Relaxed structures: Hf2Zr2TiSe10

One point defect at a time was put into Hf2Zr2TiSe10: Zr vacancy (site 1 of 2); Hf vacancy (site 2 of 2); O interstitial. The perfect cell has 45 atoms. Its lattice was held, and the atoms relaxed.

Hf2Zr2TiSe10 (P3m1), relaxed in r2SCAN+D3(BJ):
{"group": "P3m1", "cell": {"a": 3.729, "c": 30.742}, "sites": [["Hf", "1a", 0, 0, 0.5966], ["Hf", "1a", 0, 0, 0.799], ["Se", "1b", "1/3", "2/3", 0.1515], ["Se", "1b", "1/3", "2/3", 0.3529], ["Se", "1b", "1/3", "2/3", 0.5457], ["Se", "1b", "1/3", "2/3", 0.7481], ["Se", "1b", "1/3", "2/3", 0.9495], ["Se", "1c", "2/3", "1/3", 0.0531], ["Se", "1c", "2/3", "1/3", 0.2551], ["Se", "1c", "2/3", "1/3", 0.4466], ["Se", "1c", "2/3", "1/3", 0.6476], ["Se", "1c", "2/3", "1/3", 0.85], ["Ti", "1a", 0, 0, 0.3998], ["Zr", "1a", 0, 0, 0.0013], ["Zr", "1a", 0, 0, 0.2033]]}

Hf2Zr2TiSe10 (P3m1), relaxed in rVV10:
{"group": "P3m1", "cell": {"a": 3.77, "c": 30.744}, "sites": [["Hf", "1a", 0, 0, 0.5968], ["Hf", "1a", 0, 0, 0.7989], ["Se", "1b", "1/3", "2/3", 0.1505], ["Se", "1b", "1/3", "2/3", 0.3521], ["Se", "1b", "1/3", "2/3", 0.5448], ["Se", "1b", "1/3", "2/3", 0.7469], ["Se", "1b", "1/3", "2/3", 0.9484], ["Se", "1c", "2/3", "1/3", 0.0538], ["Se", "1c", "2/3", "1/3", 0.256], ["Se", "1c", "2/3", "1/3", 0.4478], ["Se", "1c", "2/3", "1/3", 0.6488], ["Se", "1c", "2/3", "1/3", 0.8509], ["Ti", "1a", 0, 0, 0.3999], ["Zr", "1a", 0, 0, 0.0011], ["Zr", "1a", 0, 0, 0.2033]]}

A neutral Zr vacancy (site 1 of 2) in Hf2Zr2TiSe10 (P3m1), 45-atom cell, relaxed in r2SCAN+D3(BJ):
{"group": "P31m", "cell": {"a": 6.459, "c": 30.742}, "sites": [["Hf", "1a", 0, 0, 0.5976], ["Hf", "1a", 0, 0, 0.8027], ["Hf", "2b", "1/3", "2/3", 0.5976], ["Hf", "2b", "1/3", "2/3", 0.8026], ["Se", "3c", 0, 0.325, 0.0507], ["Se", "3c", 0, 0.333, 0.2518], ["Se", "3c", 0, 0.3333, 0.4453], ["Se", "3c", 0, 0.3333, 0.6486], ["Se", "3c", 0, 0.3338, 0.8536], ["Se", "3c", 0, 0.6661, 0.1481], ["Se", "3c", 0, 0.6667, 0.3514], ["Se", "3c", 0, 0.6667, 0.5465], ["Se", "3c", 0, 0.6669, 0.7515], ["Se", "3c", 0, 0.6754, 0.9527], ["Ti", "1a", 0, 0, 0.3983], ["Ti", "2b", "1/3", "2/3", 0.3983], ["Zr", "1a", 0, 0, 0.1997], ["Zr", "2b", "1/3", "2/3", 0.0016], ["Zr", "2b", "1/3", "2/3", 0.1999]]}

A neutral Zr vacancy (site 1 of 2) in Hf2Zr2TiSe10 (P3m1), 45-atom cell, relaxed in rVV10:
{"group": "P31m", "cell": {"a": 6.529, "c": 30.744}, "sites": [["Hf", "1a", 0, 0, 0.5977], ["Hf", "1a", 0, 0, 0.8021], ["Hf", "2b", "1/3", "2/3", 0.5977], ["Hf", "2b", "1/3", "2/3", 0.802], ["Se", "3c", 0, 0.3256, 0.0517], ["Se", "3c", 0, 0.3328, 0.2531], ["Se", "3c", 0, 0.3333, 0.6498], ["Se", "3c", 0, 0.3333, 0.4465], ["Se", "3c", 0, 0.3339, 0.8541], ["Se", "3c", 0, 0.6658, 0.1474], ["Se", "3c", 0, 0.6667, 0.3507], ["Se", "3c", 0, 0.6667, 0.5456], ["Se", "3c", 0, 0.667, 0.7499], ["Se", "3c", 0, 0.6755, 0.9514], ["Ti", "1a", 0, 0, 0.3987], ["Ti", "2b", "1/3", "2/3", 0.3986], ["Zr", "1a", 0, 0, 0.2], ["Zr", "2b", "1/3", "2/3", 0.0013], ["Zr", "2b", "1/3", "2/3", 0.2003]]}

A neutral Hf vacancy (site 2 of 2) in Hf2Zr2TiSe10 (P3m1), 45-atom cell, relaxed in r2SCAN+D3(BJ):
{"group": "P31m", "cell": {"a": 6.459, "c": 30.742}, "sites": [["Hf", "1a", 0, 0, 0.6008], ["Hf", "2b", "1/3", "2/3", 0.6007], ["Hf", "2b", "1/3", "2/3", 0.7991], ["Se", "3c", 0, 0.3264, 0.847], ["Se", "3c", 0, 0.3329, 0.049], ["Se", "3c", 0, "1/3", 0.2538], ["Se", "3c", 0, 0.3333, 0.4482], ["Se", "3c", 0, 0.3338, 0.6517], ["Se", "3c", 0, 0.6661, 0.9452], ["Se", "3c", 0, 0.6667, 0.15], ["Se", "3c", 0, 0.6667, 0.3543], ["Se", "3c", 0, 0.667, 0.5496], ["Se", "3c", 0, 0.6737, 0.7512], ["Ti", "1a", 0, 0, 0.4013], ["Ti", "2b", "1/3", "2/3", 0.4013], ["Zr", "1a", 0, 0, 0.2019], ["Zr", "1a", 0, 0, 0.9969], ["Zr", "2b", "1/3", "2/3", 0.2019], ["Zr", "2b", "1/3", "2/3", 0.9971]]}

A neutral Hf vacancy (site 2 of 2) in Hf2Zr2TiSe10 (P3m1), 45-atom cell, relaxed in rVV10:
{"group": "P31m", "cell": {"a": 6.529, "c": 30.744}, "sites": [["Hf", "1a", 0, 0, 0.6003], ["Hf", "2b", "1/3", "2/3", 0.6001], ["Hf", "2b", "1/3", "2/3", 0.799], ["Se", "3c", 0, 0.327, 0.8484], ["Se", "3c", 0, 0.3328, 0.0506], ["Se", "3c", 0, "1/3", 0.2549], ["Se", "3c", 0, 0.3333, 0.449], ["Se", "3c", 0, 0.3339, 0.6522], ["Se", "3c", 0, 0.6659, 0.9449], ["Se", "3c", 0, 0.6667, 0.3531], ["Se", "3c", 0, 0.6667, 0.1492], ["Se", "3c", 0, 0.667, 0.5479], ["Se", "3c", 0, 0.6735, 0.7497], ["Ti", "1a", 0, 0, 0.4011], ["Ti", "2b", "1/3", "2/3", 0.4011], ["Zr", "1a", 0, 0, 0.2021], ["Zr", "1a", 0, 0, 0.9975], ["Zr", "2b", "1/3", "2/3", 0.2021], ["Zr", "2b", "1/3", "2/3", 0.9978]]}

A neutral O interstitial in Hf2Zr2TiSe10 (P3m1), 45-atom cell, relaxed in r2SCAN+D3(BJ):
46
Lattice="0 6.4589 0 -5.5935 -3.2294 0 0 0 30.7416" pbc="T T T"
Zr -3.958 -0.032 0.134
Zr -0.229 -0.032 0.134
Zr -2.093 3.197 0.134
Se -2.091 -1.11 1.72
Se -3.956 2.12 1.72
Se -0.227 2.12 1.72
Se -1.923 0.974 4.65
Se -3.788 4.204 4.65
Se -0.059 4.204 4.65
Zr -3.784 -0.104 6.239
Zr -1.92 3.125 6.239
Zr -0.055 6.355 6.239
Se -3.782 2.049 7.826
Se -0.053 2.049 7.826
Se -1.917 5.278 7.826
Se -5.481 0.908 10.736
Se -1.752 0.906 10.735
Se -3.618 4.138 10.736
Ti -3.597 -0.18 12.174
Ti -5.467 3.047 12.18
Ti -1.739 3.051 12.161
Se -5.473 -1.25 13.597
Se -3.605 1.983 13.604
Se -1.745 5.209 13.615
Se -5.19 0.686 16.531
Se -1.546 1.057 16.557
Se -3.462 4.052 16.642
Hf -5.412 2.826 17.963
Hf -3.179 -0.274 18.085
Hf -1.424 3.053 18.343
O -1.548 5.127 18.729
Se -3.546 2.236 19.681
Se -0.581 1.088 20.086
Se -4.829 -0.184 20.167
Se -4.135 -2.126 23.2
Se -2.285 1.109 23.205
Se -0.422 4.348 23.203
Hf -4.141 0.033 24.763
Hf -0.413 0.035 24.766
Hf -2.278 3.262 24.772
Se -2.275 -1.043 26.328
Se -4.141 2.183 26.327
Se -0.407 2.185 26.326
Se -3.962 -2.184 29.288
Se -2.097 1.045 29.287
Se -0.233 4.274 29.288

A neutral O interstitial in Hf2Zr2TiSe10 (P3m1), 45-atom cell, relaxed in rVV10:
46
Lattice="0 6.5294 0 -5.6546 -3.2647 0 0 0 30.7443" pbc="T T T"
Zr -4.006 -0.029 0.129
Zr -0.236 -0.029 0.129
Zr -2.121 3.236 0.129
Se -2.119 -1.118 1.743
Se -4.004 2.147 1.743
Se -0.234 2.147 1.743
Se -1.95 0.987 4.619
Se -3.834 4.251 4.619
Se -0.065 4.251 4.619
Zr -3.829 -0.105 6.234
Zr -1.944 3.16 6.236
Zr -0.059 6.425 6.234
Se -3.828 2.072 7.85
Se -0.057 2.071 7.85
Se -1.943 5.337 7.85
Se -5.545 0.922 10.711
Se -1.781 0.91 10.709
Se -3.669 4.182 10.711
Ti -1.726 3.053 12.119
Ti -3.604 -0.219 12.192
Ti -5.493 3.047 12.214
Se -5.541 -1.262 13.626
Se -3.643 2.005 13.637
Se -1.768 5.262 13.649
Se -5.244 0.699 16.504
Se -1.561 1.065 16.545
Se -3.504 4.081 16.605
Hf -5.467 2.847 17.983
Hf -3.22 -0.304 18.073
Hf -1.437 3.081 18.359
O -1.566 5.178 18.748
Se -3.588 2.326 19.755
Se -0.603 1.122 20.126
Se -4.848 -0.153 20.203
Se -4.177 -2.151 23.169
Se -2.31 1.121 23.174
Se -0.428 4.397 23.169
Hf -4.185 0.033 24.761
Hf -0.416 0.036 24.764
Hf -2.301 3.298 24.769
Se -2.299 -1.053 26.357
Se -4.186 2.207 26.355
Se -0.41 2.209 26.354
Se -4.011 -2.204 29.258
Se -2.126 1.061 29.258
Se -0.241 4.326 29.258
